Relaxed structures from a DFT study of C on O's site in Nb2O5 (C2/c)

They can include metastable forms and reference structures, such as a clean host or a free molecule. Learned potentials proposed many of the starting structures, and made any amorphous part.

A periodic cell (CNb20O49, charge +1, net moment 1 μB), relaxed in DD-RSH-CAM:
70
Lattice="6.3972 -7.3394 0.0298 -7.8231 -2.4465 5.3619 -4.9713 -7.3394 -5.4214" pbc="T T T"
Nb -0.761 -13.502 -4.118
Nb -3.596 -11.07 -4.052
O -5.337 -6.781 -4.125
Nb -3.572 -6.179 -4.032
O -1.737 -15.009 -3.377
O -1.661 -10.099 -3.401
O -4.17 -9.586 -2.787
O -0.723 -12.491 -2.677
O 2.143 -12.044 -2.734
O -7.156 -10.026 -2.642
O -0.743 -7.592 -2.61
O -3.238 -7.055 -2.051
O -3.167 -11.916 -2.024
O 3.143 -9.47 -2.05
Nb -1.405 -10.823 -1.641
O 0.359 -10.288 -1.459
O -6.02 -12.813 -1.354
Nb -7.862 -8.498 -1.44
O -6.046 -7.916 -1.429
Nb -1.455 -6.128 -1.358
Nb -4.218 -13.404 -1.315
Nb 2.184 -10.959 -1.339
Nb -4.277 -8.532 -1.34
Nb 2.141 -6.105 -1.332
O 0.317 -5.505 -1.316
O -8.823 -11.89 -0.701
O -2.373 -9.549 -0.677
O 3.94 -7.033 -0.687
O -2.377 -14.298 -0.648
O -2.614 -4.661 -0.645
O -4.871 -14.886 -0.053
O -0.676 -12.073 -0.055
O -4.906 -10.028 -0.13
O 1.465 -7.6 -0.069
O 1.469 -2.694 -0.054
O -7.863 -14.427 0.039
O -1.513 -2.243 0.043
O -7.844 -9.485 0.057
O -1.45 -7.123 0.097
C -5.87 -5.02 0.065
O -3.808 -12.48 0.62
O -3.906 -7.681 0.573
O -10.333 -10.095 0.65
O 2.434 -5.223 0.693
O -4 -2.8 0.661
Nb -8.476 -10.949 1.233
O -6.716 -11.626 1.277
Nb -4.906 -11.028 1.337
Nb -2.178 -8.569 1.329
O -0.392 -4.331 1.316
Nb -2.198 -3.672 1.316
O -0.367 -9.19 1.379
Nb 1.415 -8.59 1.392
O -6.824 -6.845 1.45
Nb -8.55 -6.281 1.358
Nb -4.919 -6.15 1.427
O -3.163 -10.093 2.013
O -3.174 -5.196 2.001
O -9.568 -7.688 2.057
O -5.644 -9.544 2.563
O -5.65 -4.63 2.639
O 0.784 -7.085 2.658
O -8.569 -5.097 2.713
O -2.207 -7.558 2.777
O -4.71 -7.027 3.39
O -4.645 -2.103 3.381
Nb -2.842 -10.991 3.988
Nb -2.856 -6.07 4.028
O -1.074 -10.355 4.086
Nb -5.665 -3.63 4.076

A periodic cell (CNb20O49), relaxed in DD-RSH-CAM:
70
Lattice="6.3972 -7.3394 0.0298 -7.8231 -2.4465 5.3619 -4.9713 -7.3394 -5.4214" pbc="T T T"
Nb -0.766 -13.51 -4.119
O -5.334 -6.787 -4.118
Nb -3.572 -11.049 -4.021
Nb -3.573 -6.178 -4.026
O -1.736 -15.002 -3.371
O -1.663 -10.108 -3.386
O 2.159 -12.032 -2.754
O -4.163 -9.581 -2.765
O -0.71 -12.481 -2.699
O -7.163 -10.031 -2.64
O -0.739 -7.586 -2.607
O -3.237 -7.042 -2.053
O -3.167 -11.925 -2.01
O 3.146 -9.477 -2.039
Nb -1.401 -10.884 -1.557
O 0.38 -10.269 -1.477
O -6.032 -12.822 -1.364
Nb -7.877 -8.522 -1.423
O -6.06 -7.95 -1.426
Nb -1.448 -6.121 -1.366
Nb -4.235 -13.408 -1.31
Nb 2.153 -10.986 -1.319
Nb -4.277 -8.514 -1.314
Nb 2.149 -6.085 -1.334
O 0.322 -5.483 -1.328
O -8.824 -11.898 -0.699
O -2.382 -9.554 -0.675
O 3.944 -7.036 -0.684
O -2.388 -14.307 -0.643
O -2.599 -4.655 -0.643
O -4.878 -14.896 -0.06
O -0.689 -12.035 -0.103
O -4.912 -10.034 -0.116
O 1.462 -7.578 -0.066
O -7.855 -14.435 0.03
C -5.828 -5.046 0.032
O 1.473 -2.687 -0.036
O -1.494 -2.243 0.044
O -7.862 -9.508 0.06
O -1.433 -7.111 0.087
O -3.823 -12.487 0.62
O -3.874 -7.71 0.551
O -10.337 -10.099 0.663
O 2.437 -5.215 0.698
O -3.975 -2.765 0.657
O -6.724 -11.628 1.285
Nb -8.507 -10.995 1.265
Nb -4.92 -11.033 1.35
Nb -2.196 -8.569 1.312
Nb -8.541 -6.277 1.337
O -0.374 -4.317 1.337
Nb -2.183 -3.671 1.315
O -0.365 -9.18 1.364
Nb 1.413 -8.586 1.385
O -6.823 -6.836 1.437
Nb -4.94 -6.07 1.351
O -3.163 -10.096 2.013
O -9.556 -7.682 2.045
O -3.168 -5.183 1.984
O -5.644 -9.54 2.566
O 0.781 -7.083 2.658
O -8.568 -5.1 2.706
O -5.663 -4.631 2.654
O -2.207 -7.555 2.76
O -4.692 -7.031 3.41
O -4.656 -2.106 3.375
Nb -2.857 -11.003 3.978
Nb -2.882 -6.081 4.017
O -1.083 -10.359 4.08
Nb -5.678 -3.629 4.081

A periodic cell (CNb20O49, charge -1, net moment 1 μB), relaxed in DD-RSH-CAM:
70
Lattice="6.3972 -7.3394 0.0298 -7.8231 -2.4465 5.3619 -4.9713 -7.3394 -5.4214" pbc="T T T"
Nb -0.73 -13.489 -4.073
O -5.328 -6.756 -4.069
Nb -3.524 -6.143 -4.058
Nb -3.556 -11.037 -4.042
O -1.733 -14.995 -3.385
O -1.736 -10.108 -3.397
O 2.19 -11.942 -2.895
O -4.205 -9.536 -2.797
O -7.182 -10.047 -2.665
O -0.764 -12.484 -2.609
O -0.758 -7.588 -2.619
O -3.25 -11.911 -2.036
O 3.226 -9.387 -2.031
O -3.241 -7.011 -2.046
O -6.031 -12.84 -1.354
Nb -1.473 -10.991 -1.386
Nb 2.098 -10.947 -1.421
O 0.319 -10.334 -1.394
Nb -7.853 -8.551 -1.416
O -6.055 -7.966 -1.397
Nb -1.446 -6.076 -1.385
Nb -4.236 -13.439 -1.348
Nb -4.236 -8.513 -1.34
Nb 2.158 -6.096 -1.299
O 0.355 -5.48 -1.345
O -2.449 -14.361 -0.703
O -8.822 -11.918 -0.71
O -2.439 -9.47 -0.714
O -2.451 -4.571 -0.724
O 3.961 -7.014 -0.637
O -4.913 -14.965 -0.152
C -4.897 -5.152 -0.191
O -4.919 -10.032 -0.126
O 1.47 -7.592 -0.092
O 1.471 -2.706 -0.084
O -7.874 -9.543 0.049
O -7.851 -14.421 0.097
O -1.469 -11.979 0.082
O -1.461 -7.079 0.075
O -1.453 -2.192 0.089
O -3.965 -12.547 0.649
O -10.343 -10.121 0.637
O -3.9 -7.717 0.649
O -3.941 -2.728 0.642
O 2.429 -5.216 0.722
O -6.74 -11.624 1.337
Nb -8.559 -11.048 1.293
Nb -4.933 -11.021 1.346
O -0.345 -9.198 1.329
Nb -2.155 -8.582 1.319
O -6.818 -6.788 1.327
Nb -8.554 -6.153 1.291
O -0.382 -4.29 1.338
Nb -2.213 -3.729 1.305
Nb 1.447 -8.594 1.373
Nb -4.966 -6.206 1.367
O -3.135 -10.095 1.974
O -9.565 -7.675 1.967
O -3.113 -5.237 2.048
O -5.62 -9.507 2.573
O 0.756 -7.081 2.6
O -5.637 -4.673 2.608
O -2.172 -7.599 2.794
O -8.567 -5.143 2.751
O -4.669 -2.128 3.345
O -4.638 -7.052 3.47
Nb -2.881 -10.997 4.022
O -1.054 -10.379 4.03
Nb -2.869 -6.099 4.039
Nb -5.673 -3.647 4.039

A periodic cell (CNb20O49, charge -2), relaxed in DD-RSH-CAM:
70
Lattice="6.3972 -7.3394 0.0298 -7.8231 -2.4465 5.3619 -4.9713 -7.3394 -5.4214" pbc="T T T"
Nb -0.723 -13.5 -4.077
O -5.327 -6.748 -4.06
Nb -3.52 -11.028 -4.023
Nb -3.534 -6.064 -4.01
O -1.716 -15.004 -3.388
O -1.734 -10.105 -3.385
O 2.253 -11.96 -2.851
O -4.196 -9.541 -2.781
O -7.17 -10.047 -2.651
O -0.769 -12.471 -2.626
O -0.73 -7.589 -2.611
O 3.251 -9.334 -2.091
O -3.26 -11.914 -2.041
O -3.211 -7.032 -2.033
O -6.035 -12.833 -1.385
Nb -1.407 -10.965 -1.379
O 0.31 -10.268 -1.371
Nb -7.855 -8.544 -1.413
O -6.053 -7.975 -1.4
Nb -1.431 -6.078 -1.384
Nb -4.237 -13.413 -1.347
Nb -4.233 -8.526 -1.309
Nb 2.17 -6.086 -1.309
O 0.368 -5.474 -1.333
Nb 2.027 -11.191 -1.171
O -2.431 -14.354 -0.701
O -8.819 -11.915 -0.72
O -2.417 -9.463 -0.711
O -2.396 -4.57 -0.689
O 3.965 -6.999 -0.635
C -5.128 -5.329 -0.334
O -4.907 -14.955 -0.15
O -4.892 -10.022 -0.091
O 1.484 -7.585 -0.078
O 1.479 -2.694 -0.073
O -7.833 -14.407 0.098
O -1.484 -11.977 0.087
O -7.867 -9.526 0.056
O -1.433 -7.072 0.079
O -1.482 -2.192 0.091
O -3.98 -12.561 0.639
O -10.33 -10.11 0.64
O -3.888 -7.706 0.646
O -3.968 -2.772 0.642
O 2.442 -5.206 0.723
O -6.763 -11.618 1.291
Nb -8.588 -11.019 1.285
O -0.339 -9.187 1.335
Nb -2.177 -8.57 1.318
Nb -8.502 -6.154 1.283
Nb -4.928 -6.108 1.314
Nb -2.151 -3.699 1.303
Nb -4.96 -11.071 1.373
Nb 1.433 -8.593 1.38
O -6.781 -6.79 1.367
O -0.352 -4.294 1.356
O -3.112 -10.077 1.976
O -9.519 -7.678 1.963
O -3.137 -5.209 1.98
O -5.629 -9.496 2.57
O 0.774 -7.087 2.607
O -5.624 -4.631 2.593
O -8.542 -5.145 2.747
O -2.175 -7.573 2.785
O -4.666 -2.114 3.353
O -4.632 -7.042 3.48
Nb -2.952 -11.027 3.978
O -1.07 -10.385 4.012
Nb -2.886 -6.094 4.042
Nb -5.71 -3.625 4.048

A periodic cell (CNb20O49, charge +2, net moment 2 μB), relaxed in DD-RSH-CAM:
70
Lattice="6.3972 -7.3394 0.0298 -7.8231 -2.4465 5.3619 -4.9713 -7.3394 -5.4214" pbc="T T T"
O 1.054 -14.111 -4.097
Nb -0.761 -13.481 -4.113
Nb -3.628 -11.085 -4.074
Nb -3.582 -6.164 -4.039
O -1.734 -15.006 -3.383
O -1.654 -10.069 -3.424
O -4.173 -9.582 -2.81
O -0.723 -12.486 -2.651
O 2.152 -12.021 -2.74
O -7.166 -10.029 -2.663
O -0.738 -7.581 -2.607
O 3.152 -9.464 -2.083
O -3.236 -7.05 -2.052
O -3.157 -11.897 -2.039
Nb -1.412 -10.77 -1.727
Nb -7.839 -8.473 -1.477
Nb 2.239 -10.889 -1.376
O 0.368 -10.334 -1.414
Nb -4.259 -8.535 -1.368
O -6.035 -7.898 -1.438
Nb -4.192 -13.404 -1.326
O -6 -12.802 -1.348
Nb -1.455 -6.136 -1.349
Nb 2.132 -6.146 -1.311
O 0.32 -5.52 -1.301
O -2.365 -14.293 -0.658
O -8.812 -11.875 -0.698
O -2.368 -9.534 -0.693
O 3.945 -7.032 -0.677
O -2.629 -4.655 -0.658
O -4.901 -10.019 -0.158
O -4.862 -14.875 -0.059
O 1.472 -7.63 -0.074
O 1.465 -2.697 -0.06
O -7.858 -14.415 0.05
O -0.758 -12.121 0.018
O -7.819 -9.455 0.046
O -1.537 -2.246 0.031
O -1.459 -7.123 0.11
C -6.005 -5.089 0.086
O -3.79 -12.478 0.622
O -10.323 -10.077 0.645
O -3.915 -7.672 0.598
O -4.039 -2.848 0.637
O 2.433 -5.228 0.695
Nb -8.446 -10.88 1.198
O -6.704 -11.611 1.276
Nb -4.896 -11.008 1.306
Nb -2.171 -8.568 1.341
O -0.416 -4.344 1.295
Nb -2.229 -3.701 1.31
O -0.365 -9.202 1.382
Nb 1.409 -8.609 1.403
Nb -8.585 -6.278 1.38
O -6.828 -6.865 1.501
Nb -4.953 -6.26 1.526
O -3.157 -10.095 2.016
O -3.189 -5.225 2.009
O -9.579 -7.68 2.068
O -5.633 -9.549 2.56
O 0.789 -7.082 2.646
O -8.571 -5.101 2.726
O -5.649 -4.653 2.656
O -2.194 -7.564 2.794
O -4.701 -7.047 3.406
O -4.638 -2.104 3.362
Nb -2.804 -10.964 4.009
Nb -2.822 -6.059 4.038
O -1.052 -10.342 4.105
Nb -5.636 -3.634 4.081

A periodic cell (CNb20O49, charge +5, atomic moments summing to 0.7 μB), relaxed in r2SCAN:
70
Lattice="6.3972 -7.3394 0.0298 -7.8231 -2.4465 5.3619 -4.9713 -7.3394 -5.4214" pbc="T T T"
Nb -3.429 -11.048 -4.152
Nb -0.679 -13.54 -4.07
O -5.302 -6.931 -4.129
Nb -3.588 -6.045 -4.084
O -1.697 -10.162 -3.476
O -1.748 -15.103 -3.415
O -4.262 -9.517 -3.085
O 2.051 -11.917 -2.952
O -7.155 -10.111 -2.611
O -0.705 -12.549 -2.546
O -0.687 -7.641 -2.509
O -3.208 -11.854 -2.071
O 3.181 -9.36 -2.094
O -3.242 -6.978 -2.092
Nb 2.272 -10.857 -1.501
Nb -4.216 -8.576 -1.532
O -6.026 -12.657 -1.353
Nb -1.376 -10.994 -1.386
Nb -7.761 -8.529 -1.412
O -6.002 -7.818 -1.427
Nb -1.46 -6.131 -1.416
O 0.438 -10.381 -1.277
O 0.332 -5.393 -1.342
Nb -4.205 -13.261 -1.234
Nb 2.02 -6.3 -1.219
O -2.449 -14.344 -0.75
O -8.851 -11.896 -0.769
O -2.427 -9.428 -0.753
O 3.977 -7.001 -0.716
O -2.687 -4.622 -0.66
O -4.962 -10.102 -0.363
O -4.972 -14.968 -0.287
O 1.439 -2.804 -0.333
O 1.47 -7.85 -0.216
O -7.819 -9.558 0.118
O -1.671 -2.266 0.118
O -7.802 -14.422 0.165
O -1.416 -11.954 0.157
O -1.439 -7.068 0.153
O -3.967 -7.779 0.554
O -3.919 -12.567 0.653
O -10.344 -10.135 0.664
O 2.449 -5.343 0.663
O -4.389 -3.197 0.809
O -6.669 -6.793 1.2
Nb -8.399 -11.076 1.309
Nb -4.93 -10.886 1.262
Nb -2.077 -8.646 1.268
Nb -8.512 -6.147 1.298
O -0.282 -4.487 1.346
C -4.97 -4.174 1.327
Nb -1.995 -3.8 1.319
O -6.659 -11.797 1.378
O -0.342 -9.351 1.4
Nb 1.298 -8.326 1.624
Nb -4.859 -6.569 1.619
O -9.574 -7.674 1.95
O -3.133 -10.167 1.986
O -3.264 -5.288 1.96
O -5.732 -4.363 2.272
O -5.662 -9.402 2.4
O 0.583 -6.882 2.474
O -2.24 -7.587 2.786
O -8.515 -5.18 2.837
O -4.707 -2.092 3.321
O -4.748 -7.016 3.444
Nb -2.81 -10.958 4.018
O -1.018 -10.288 4.058
Nb -2.785 -6.119 4.057
Nb -5.62 -3.507 4.344
